CsKScInO4 (P-1)

This crystal was modelled from K2ScInO4 (P2/m) by replacing 50% of the K by Cs in an ordered pattern.

We optimised the atoms and lattice with plane-wave HSE06 in VASP, keeping the symmetry. We then ran TPSS (VASP) on the result. For comparison we relaxed it with r2SCAN (VASP) and the machine-learned potential SevenNet-l3i5.

Computing times, on virtual CPUs of a shared AMD EPYC server
Method | k-points | One run
HSE06 (VASP) | 2×2×2 | 9.3 min on 16 CPUs
r2SCAN (VASP) | 5×5×4 | 3.8 min on 12 CPUs
TPSS (VASP) | 5×5×4 | 5.9 min on 8 CPUs
LMBJ (VASP) | 5×5×4 | 7.2 min on 8 CPUs
SevenNet-l3i5 | n/a | under 1 s on 1 CPU
One run is the wall time to compute the 16-atom cell from scratch, at fixed geometry with those k-points, plus any analysis of its bands, orbitals and charges, which differs between methods. Semilocal runs correct the energies, forces and stresses of HSE06 (VASP) for a coarse k-mesh, and a single run's time leaves them out.

The HSE06 k-mesh is coarse, which can put its gap about 0.1 eV off.

data_CsKScInO4
_symmetry_space_group_name_H-M 'P-1'
_symmetry_Int_Tables_number 2
_cell_length_a 6.608
_cell_length_b 6.632
_cell_length_c 7.501
_cell_angle_alpha 64.27
_cell_angle_beta 64.45
_cell_angle_gamma 60.56
loop_
_atom_site_label
_atom_site_fract_x
_atom_site_fract_y
_atom_site_fract_z
O1 0.227 0.2121 0.3286
O2 0.7257 0.212 0.3357
O3 0.281 0.2727 0.6725
O4 0.2189 0.7275 0.3347
Cs1 0 0 0
K1 0.5 0 0
K2 0 0.5 0
Cs2 0.5 0.5 0
Sc1 0.5 0 0.5
Sc2 0 0 0.5
In1 0 0.5 0.5
In2 0.5 0.5 0.5

Band gap (eV): HSE06 gives 4.13, r2SCAN gives 3.20, TPSS gives 2.78
Formation energy (eV/atom): HSE06 gives −2.125, r2SCAN gives −2.306, SevenNet-l3i5 gives −2.046
Volume per atom (Å³): HSE06 gives 15.49, r2SCAN gives 15.57, SevenNet-l3i5 gives 15.92
Bulk modulus (GPa): SevenNet-l3i5 gives 84
Harmonic-mean electron mass (m_e): r2SCAN gives 0.373

In HSE06 the valence edge is mainly O p.

At 0 K, SevenNet-l3i5 finds no imaginary vibration in a supercell of 64 atoms. Its HSE06 energy of mixing from K2ScInO4 and Cs2ScInO4 in the P2/m structure is +19 meV/atom.